Relaxed structures: PdAg

In PdAg, a fraction x of the Ag atoms was replaced by Au. Every composition used one cell of 8 atoms with 4 of these sites, and the atoms and the lattice relaxed.

PdAg (R-3m), relaxed in HISS (our DFT code):
{"group": "R-3m", "cell": {"a": 2.858, "c": 13.739}, "sites": [["Ag", "3b", 0, 0, 0.5], ["Pd", "3a", 0, 0, 0]]}

Pd4Ag3Au (R-3m), relaxed in PBEsol (our DFT code):
{"group": "R-3m", "cell": {"a": 5.592, "c": 13.769}, "sites": [["Ag", "9e", 0, 0.5, 0], ["Au", "3a", 0, 0, 0], ["Pd", "3b", 0, 0, 0.5], ["Pd", "9d", 0, 0.5, 0.5]]}

Pd4Ag3Au (R-3m), relaxed in HISS (our DFT code):
{"group": "R-3m", "cell": {"a": 5.715, "c": 13.738}, "sites": [["Ag", "9d", 0, 0.5, 0.5], ["Au", "3b", 0, 0, 0.5], ["Pd", "3a", 0, 0, 0], ["Pd", "9e", 0, 0.5, 0]]}

Pd2AgAu (P2/m), relaxed in BEEF-vdW (VASP):
{"group": "P2/m", "cell": {"a": 4.997, "b": 2.89, "c": 5.015, "beta": 109.58}, "sites": [["Ag", "1g", 0.5, 0, 0.5], ["Au", "1e", 0.5, 0.5, 0], ["Pd", "1a", 0, 0, 0], ["Pd", "1f", 0, 0.5, 0.5]]}

Pd2AgAu (P2/m), relaxed in HSE06 (our DFT code):
{"group": "P2/m", "cell": {"a": 4.882, "b": 2.848, "c": 4.946, "beta": 109.76}, "sites": [["Ag", "1g", 0.5, 0, 0.5], ["Au", "1e", 0.5, 0.5, 0], ["Pd", "1a", 0, 0, 0], ["Pd", "1f", 0, 0.5, 0.5]]}

Pd2AgAu (P2/m), relaxed in HISS (our DFT code):
{"group": "P2/m", "cell": {"a": 4.871, "b": 2.852, "c": 4.955, "beta": 109.84}, "sites": [["Ag", "1g", 0.5, 0, 0.5], ["Au", "1e", 0.5, 0.5, 0], ["Pd", "1a", 0, 0, 0], ["Pd", "1f", 0, 0.5, 0.5]]}

Pd4AgAu3 (R-3m), relaxed in PBEsol (our DFT code):
{"group": "R-3m", "cell": {"a": 5.619, "c": 13.757}, "sites": [["Ag", "3b", 0, 0, 0.5], ["Au", "9d", 0, 0.5, 0.5], ["Pd", "3a", 0, 0, 0], ["Pd", "9e", 0, 0.5, 0]]}

Pd4AgAu3 (R-3m), relaxed in HISS (our DFT code):
{"group": "R-3m", "cell": {"a": 5.71, "c": 13.762}, "sites": [["Ag", "3a", 0, 0, 0], ["Au", "9e", 0, 0.5, 0], ["Pd", "3b", 0, 0, 0.5], ["Pd", "9d", 0, 0.5, 0.5]]}

PdAu (R-3m), relaxed in BEEF-vdW (VASP):
{"group": "R-3m", "cell": {"a": 2.904, "c": 14.089}, "sites": [["Au", "3b", 0, 0, 0.5], ["Pd", "3a", 0, 0, 0]]}

PdAu (R-3m), relaxed in HISS (our DFT code):
{"group": "R-3m", "cell": {"a": 2.854, "c": 13.782}, "sites": [["Au", "3b", 0, 0, 0.5], ["Pd", "3a", 0, 0, 0]]}
